Relaxed structures: CoNi2Cu

Films of CoNi2Cu with (100) faces were cut to different thicknesses. Each has the bulk's composition, and bare surfaces. Indices refer to the conventional cell of the ordered crystal (I4/mmm). On the tetragonal axes of the simpler crystal in which Co and Cu aren't told apart, (100) is of the type {110}. The in-plane lattice was held at the bulk's, and all atoms relaxed.

CoNi2Cu (I4/mmm), spin-polarized, relaxed in r2SCAN (VASP):
{"group": "I4/mmm", "cell": {"a": 3.555, "c": 6.87}, "sites": [["Co", "2a", 0, 0, 0], ["Cu", "2b", 0, 0, 0.5], ["Ni", "4d", 0, 0.5, 0.25]]}

CoNi2Cu (I4/mmm), spin-polarized, relaxed in LDA (SIESTA):
{"group": "I4/mmm", "cell": {"a": 3.448, "c": 6.873}, "sites": [["Co", "2a", 0, 0, 0], ["Cu", "2b", 0, 0, 0.5], ["Ni", "4d", 0, 0.5, 0.25]]}

The (100) surface of CoNi2Cu (I4/mmm), 3.5 Å film, spin-polarized, relaxed in PBEsol (VASP):
8
Lattice="6.9592 0 0 0 3.4899 0 0 0 14.7446" pbc="T T F"
Cu 0 1.745 6.228
Ni 1.934 0 6.582
Ni 5.025 0 6.582
Co 3.48 1.745 6.856
Co 0 0 7.889
Ni 1.545 1.745 8.163
Ni 5.414 1.745 8.163
Cu 3.48 0 8.517

The (100) surface of CoNi2Cu (I4/mmm), 3.5 Å film, spin-polarized, relaxed in r2SCAN (VASP):
8
Lattice="6.9317 0 0 0 3.5417 0 0 0 14.7446" pbc="T T F"
Cu 0 1.771 6.272
Ni 1.883 0 6.575
Ni 5.049 0 6.575
Co 3.466 1.771 6.748
Co 0 0 7.997
Ni 1.583 1.771 8.169
Ni 5.349 1.771 8.169
Cu 3.466 0 8.473

The (100) surface of CoNi2Cu (I4/mmm), 3.5 Å film, spin-polarized, relaxed in LDA (SIESTA):
8
Lattice="6.8721 0 0 0 3.4487 0 0 0 14.7446" pbc="T T F"
Cu 0 1.724 6.229
Ni 1.929 0 6.597
Ni 4.943 0 6.597
Co 3.436 1.724 6.89
Co 0 0 7.855
Ni 1.507 1.724 8.147
Ni 5.365 1.724 8.147
Cu 3.436 0 8.516

The (100) surface of CoNi2Cu (I4/mmm), 5.2 Å film, spin-polarized, relaxed in PBEsol (VASP):
12
Lattice="6.9592 0 0 0 3.4899 0 0 0 16.4893" pbc="T T F"
Cu 0 1.745 6.472
Co 3.48 1.745 6.536
Ni 1.781 0 6.553
Ni 5.178 0 6.553
Co 0 0 8.245
Cu 3.48 0 8.245
Ni 1.732 1.745 8.245
Ni 5.227 1.745 8.245
Ni 1.781 0 9.936
Ni 5.178 0 9.936
Cu 0 1.745 10.018
Co 3.48 1.745 9.953

The (100) surface of CoNi2Cu (I4/mmm), 5.2 Å film, spin-polarized, relaxed in r2SCAN (VASP):
12
Lattice="6.9317 0 0 0 3.5417 0 0 0 16.4893" pbc="T T F"
Cu 0 1.771 6.418
Ni 1.741 0 6.544
Ni 5.191 0 6.544
Co 3.466 1.771 6.521
Co 0 0 8.245
Cu 3.466 0 8.245
Ni 1.702 1.771 8.245
Ni 5.229 1.771 8.245
Ni 1.741 0 9.945
Ni 5.191 0 9.945
Co 3.466 1.771 9.968
Cu 0 1.771 10.071

The (100) surface of CoNi2Cu (I4/mmm), 5.2 Å film, spin-polarized, relaxed in LDA (SIESTA):
12
Lattice="6.8721 0 0 0 3.4487 0 0 0 16.4893" pbc="T T F"
Cu 0 1.724 6.501
Ni 1.759 0 6.58
Ni 5.113 0 6.58
Co 3.436 1.724 6.571
Co 0 0 8.245
Cu 3.436 0 8.245
Ni 1.709 1.724 8.245
Ni 5.163 1.724 8.245
Ni 1.759 0 9.909
Ni 5.113 0 9.909
Co 3.436 1.724 9.918
Cu 0 1.724 9.989

The (100) surface of CoNi2Cu (I4/mmm), 7.0 Å film, spin-polarized, relaxed in PBEsol (VASP):
16
Lattice="6.9592 0 0 0 3.4899 0 0 0 18.2339" pbc="T T F"
Cu 0 1.745 6.428
Ni 1.813 0 6.555
Ni 5.146 0 6.555
Co 3.48 1.745 6.575
Co 0 0 8.144
Ni 1.739 1.745 8.218
Ni 5.22 1.745 8.218
Cu 3.48 0 8.31
Cu 0 1.745 9.924
Ni 1.741 0 10.016
Ni 5.218 0 10.016
Co 3.48 1.745 10.089
Co 0 0 11.659
Ni 1.666 1.745 11.678
Ni 5.293 1.745 11.678
Cu 3.48 0 11.806

The (100) surface of CoNi2Cu (I4/mmm), 7.0 Å film, spin-polarized, relaxed in r2SCAN (VASP):
16
Lattice="6.9317 0 0 0 3.5417 0 0 0 18.2339" pbc="T T F"
Cu 0 1.771 6.393
Ni 1.757 0 6.536
Ni 5.175 0 6.536
Co 3.466 1.771 6.499
Co 0 0 8.175
Ni 1.725 1.771 8.208
Ni 5.207 1.771 8.208
Cu 3.466 0 8.262
Ni 1.741 0 10.026
Ni 5.191 0 10.026
Cu 0 1.771 9.972
Co 3.466 1.771 10.059
Co 0 0 11.735
Ni 1.709 1.771 11.698
Ni 5.223 1.771 11.698
Cu 3.466 0 11.841

The (100) surface of CoNi2Cu (I4/mmm), 7.0 Å film, spin-polarized, relaxed in LDA (SIESTA):
16
Lattice="6.8721 0 0 0 3.4487 0 0 0 18.2339" pbc="T T F"
Cu 0 1.724 6.475
Ni 1.792 0 6.596
Ni 5.08 0 6.596
Co 3.436 1.724 6.618
Co 0 0 8.167
Ni 1.717 1.724 8.235
Ni 5.155 1.724 8.235
Cu 3.436 0 8.323
Cu 0 1.724 9.911
Ni 1.719 0 9.999
Ni 5.153 0 9.999
Co 3.436 1.724 10.067
Co 0 0 11.616
Ni 1.644 1.724 11.638
Ni 5.228 1.724 11.638
Cu 3.436 0 11.758
